Relaxed structures: Mo3Ir

A uniaxial stress strained Mo3Ir along [111]. Positive strain is tensile. The atoms and the rest of the lattice relaxed, so that the only stress is the imposed one.

Mo3Ir (Pm-3n), relaxed in mBEEF (VASP):
{"group": "Pm-3n", "cell": {"a": 4.927}, "sites": [["Ir", "2a", 0, 0, 0], ["Mo", "6c", 0, 0.5, 0.25]]}

Mo3Ir (Pm-3n), relaxed in HSE12 (our DFT code):
{"group": "Pm-3n", "cell": {"a": 4.936}, "sites": [["Ir", "2a", 0, 0, 0], ["Mo", "6c", 0, 0.5, 0.25]]}

Mo3Ir (Pm-3n), -2% uniaxial strain along [111], relaxed in r2SCAN (our DFT code):
{"group": "R-3c", "cell": {"a": 7.075, "c": 8.43}, "sites": [["Ir", "6b", 0, 0, 0], ["Mo", "18e", 0, 0.251, 0.75]]}

Mo3Ir (Pm-3n), -2% uniaxial strain along [111], relaxed in PBEsol (our DFT code):
{"group": "R-3c", "cell": {"a": 7.037, "c": 8.385}, "sites": [["Ir", "6b", 0, 0, 0], ["Mo", "18e", 0, 0.2511, 0.75]]}

Mo3Ir (Pm-3n), -2% uniaxial strain along [111], relaxed in mBEEF (VASP):
{"group": "R-3c", "cell": {"a": 7.019, "c": 8.363}, "sites": [["Ir", "6b", 0, 0, 0], ["Mo", "18e", 0, 0.251, 0.75]]}

Mo3Ir (Pm-3n), -2% uniaxial strain along [111], relaxed in HSE12 (our DFT code):
{"group": "R-3c", "cell": {"a": 7.033, "c": 8.379}, "sites": [["Ir", "6b", 0, 0, 0], ["Mo", "18e", 0, 0.2514, 0.75]]}

Mo3Ir (Pm-3n), -2% uniaxial strain along [111], relaxed in HSE06 (our DFT code):
{"group": "R-3c", "cell": {"a": 7.041, "c": 8.389}, "sites": [["Ir", "6b", 0, 0, 0], ["Mo", "18e", 0, 0.2513, 0.75]]}

Mo3Ir (Pm-3n), -1% uniaxial strain along [111], relaxed in r2SCAN (our DFT code):
{"group": "R-3c", "cell": {"a": 7.049, "c": 8.517}, "sites": [["Ir", "6b", 0, 0, 0], ["Mo", "18e", 0, 0.2505, 0.75]]}

Mo3Ir (Pm-3n), -1% uniaxial strain along [111], relaxed in PBEsol (our DFT code):
{"group": "R-3c", "cell": {"a": 7.011, "c": 8.471}, "sites": [["Ir", "6b", 0, 0, 0], ["Mo", "18e", 0, 0.2506, 0.75]]}

Mo3Ir (Pm-3n), -1% uniaxial strain along [111], relaxed in mBEEF (VASP):
{"group": "R-3c", "cell": {"a": 6.993, "c": 8.448}, "sites": [["Ir", "6b", 0, 0, 0], ["Mo", "18e", 0, 0.2505, 0.75]]}

Mo3Ir (Pm-3n), -1% uniaxial strain along [111], relaxed in HSE12 (our DFT code):
{"group": "R-3c", "cell": {"a": 7.006, "c": 8.464}, "sites": [["Ir", "6b", 0, 0, 0], ["Mo", "18e", 0, 0.2507, 0.75]]}

Mo3Ir (Pm-3n), -1% uniaxial strain along [111], relaxed in HSE06 (our DFT code):
{"group": "R-3c", "cell": {"a": 7.015, "c": 8.475}, "sites": [["Ir", "6b", 0, 0, 0], ["Mo", "18e", 0, 0.2507, 0.75]]}

Mo3Ir (Pm-3n), +1% uniaxial strain along [111], relaxed in r2SCAN (our DFT code):
{"group": "R-3c", "cell": {"a": 6.999, "c": 8.689}, "sites": [["Ir", "6b", 0, 0, 0], ["Mo", "18e", 0, 0.2495, 0.25]]}

Mo3Ir (Pm-3n), +1% uniaxial strain along [111], relaxed in PBEsol (our DFT code):
{"group": "R-3c", "cell": {"a": 6.962, "c": 8.642}, "sites": [["Ir", "6b", 0, 0, 0], ["Mo", "18e", 0, 0.2494, 0.25]]}

Mo3Ir (Pm-3n), +1% uniaxial strain along [111], relaxed in mBEEF (VASP):
{"group": "R-3c", "cell": {"a": 6.943, "c": 8.619}, "sites": [["Ir", "6b", 0, 0, 0], ["Mo", "18e", 0, 0.2495, 0.25]]}

Mo3Ir (Pm-3n), +1% uniaxial strain along [111], relaxed in HSE12 (our DFT code):
{"group": "R-3c", "cell": {"a": 6.956, "c": 8.635}, "sites": [["Ir", "6b", 0, 0, 0], ["Mo", "18e", 0, 0.2492, 0.25]]}

Mo3Ir (Pm-3n), +1% uniaxial strain along [111], relaxed in HSE06 (our DFT code):
{"group": "R-3c", "cell": {"a": 6.964, "c": 8.646}, "sites": [["Ir", "6b", 0, 0, 0], ["Mo", "18e", 0, 0.2492, 0.25]]}

Mo3Ir (Pm-3n), +2% uniaxial strain along [111], relaxed in r2SCAN (our DFT code):
{"group": "R-3c", "cell": {"a": 6.975, "c": 8.775}, "sites": [["Ir", "6b", 0, 0, 0], ["Mo", "18e", 0, 0.2489, 0.25]]}

Mo3Ir (Pm-3n), +2% uniaxial strain along [111], relaxed in PBEsol (our DFT code):
{"group": "R-3c", "cell": {"a": 6.937, "c": 8.727}, "sites": [["Ir", "6b", 0, 0, 0], ["Mo", "18e", 0, 0.2488, 0.25]]}

Mo3Ir (Pm-3n), +2% uniaxial strain along [111], relaxed in mBEEF (VASP):
{"group": "R-3c", "cell": {"a": 6.919, "c": 8.704}, "sites": [["Ir", "6b", 0, 0, 0], ["Mo", "18e", 0, 0.2489, 0.25]]}

Mo3Ir (Pm-3n), +2% uniaxial strain along [111], relaxed in HSE12 (our DFT code):
{"group": "R-3c", "cell": {"a": 6.93, "c": 8.721}, "sites": [["Ir", "6b", 0, 0, 0], ["Mo", "18e", 0, 0.2482, 0.25]]}

Mo3Ir (Pm-3n), +2% uniaxial strain along [111], relaxed in HSE06 (our DFT code):
{"group": "R-3c", "cell": {"a": 6.939, "c": 8.731}, "sites": [["Ir", "6b", 0, 0, 0], ["Mo", "18e", 0, 0.2483, 0.25]]}

Mo3Ir (Pm-3n), +2% uniaxial strain along [111], other dimensions held, relaxed in r2SCAN (our DFT code):
{"group": "R-3c", "cell": {"a": 7.024, "c": 8.775}, "sites": [["Ir", "6b", 0, 0, 0], ["Mo", "18e", 0, 0.2492, 0.25]]}

Mo3Ir (Pm-3n), +2% uniaxial strain along [111], other dimensions held, relaxed in PBEsol (our DFT code):
{"group": "R-3c", "cell": {"a": 6.986, "c": 8.727}, "sites": [["Ir", "6b", 0, 0, 0], ["Mo", "18e", 0, 0.2491, 0.25]]}

Mo3Ir (Pm-3n), +2% uniaxial strain along [111], other dimensions held, relaxed in mBEEF (VASP):
{"group": "R-3c", "cell": {"a": 6.968, "c": 8.704}, "sites": [["Ir", "6b", 0, 0, 0], ["Mo", "18e", 0, 0.2492, 0.25]]}

Mo3Ir (Pm-3n), +2% uniaxial strain along [111], other dimensions held, relaxed in HSE12 (our DFT code):
{"group": "R-3c", "cell": {"a": 6.981, "c": 8.721}, "sites": [["Ir", "6b", 0, 0, 0], ["Mo", "18e", 0, 0.2487, 0.25]]}

Mo3Ir (Pm-3n), +2% uniaxial strain along [111], other dimensions held, relaxed in HSE06 (our DFT code):
{"group": "R-3c", "cell": {"a": 6.989, "c": 8.731}, "sites": [["Ir", "6b", 0, 0, 0], ["Mo", "18e", 0, 0.2488, 0.25]]}
